Crystal record: MgMnB (P6222)

The starting structure is that of MgIrB (P6222), with Ir replaced by Mn.

Method
VASP relaxed the atoms and the lattice in PBE, with PBE PAW potentials (B, Mg, Mn_pv), a 520 eV cutoff, Gaussian smearing of 0.1 eV and 6×6×3 k-points along the computed cell's own vectors. The spins are collinear and spin–orbit coupling is left out, so no moment has an orbital part. An atom's moment is the part within a sphere round it, so the atoms' moments needn't add up to the cell's. In a test, such moments on V to Ni lay typically 0.2 to 0.4 μB from measured ordered moments. In a test, a search of spin orders like the one below ended with antiparallel spins for three in four known antiferromagnets, and with parallel ones for seven in eight ferromagnets.

Computing times, on virtual CPUs of a shared Intel Xeon server
Method | k-points | Work | Runs | Total CPU time
PBE (VASP) | 6×6×3 | 1 cell of 18 atoms, relaxed | 4 | 34 min
A total includes any relaxation, mostly from another method's geometry, and further runs for band edges, spin states, other properties or references, whose cells and meshes can differ.

The PBE formation energy is against the pure elements, each relaxed by the same method, and has no fitted corrections. In a test on known compounds, such values lay typically 0.05 eV per atom from measured enthalpies, and over 0.18 in one case of ten. It doesn't show whether the crystal is stable against other compounds.

Structure
The crystal is hexagonal (P6222). Its 18-atom cell in extended XYZ format, in Å:
18
Lattice="5.2041 0 0 -2.602 4.5069 0 0 0 9.2121" pbc="T T T"
B -0.546 2.689 1.535
B 2.602 0.872 4.606
B 2.056 1.817 7.677
B 3.148 1.817 1.535
B 0.546 2.689 7.677
B 0 3.635 4.606
Mg -1.301 2.253 6.141
Mg 0 0 7.677
Mg 0 0 4.606
Mg 0 0 1.535
Mg 1.301 2.253 3.071
Mg 2.602 0 0
Mn 1.301 2.253 0.388
Mn 2.602 0 6.53
Mn 1.301 2.253 5.753
Mn 2.602 0 2.682
Mn -1.301 2.253 3.459
Mn -1.301 2.253 8.824

Spin moments in μB, in the same order of atoms:
PBE: −0.11 −0.11 −0.11 −0.11 −0.11 −0.11 −0.01 −0.03 −0.03 −0.03 −0.01 −0.01 2.09 2.09 2.09 2.09 2.09 2.09

Results
Net spin moment of the 18-atom cell: PBE gives 11.77 μB
Formation energy: PBE gives −0.024 eV/atom
Volume: PBE gives 12.00 Å³ per atom

In PBE the state given has parallel spins, and no gap or one of under 0.1 eV. Its spins started with sizes of 4 μB on Mn. The crystal was first relaxed from a start with parallel spins, and two other patterns of signs were then tried at that geometry. The first state is the one given. The nearest other had antiparallel spins that cancel, and lay 66 meV per atom of Mn above it. An order that wasn't tried may lie lower. The relaxation kept the symmetry of the atoms and their starting spins. Any distortions of under 0.02 Å were then averaged out.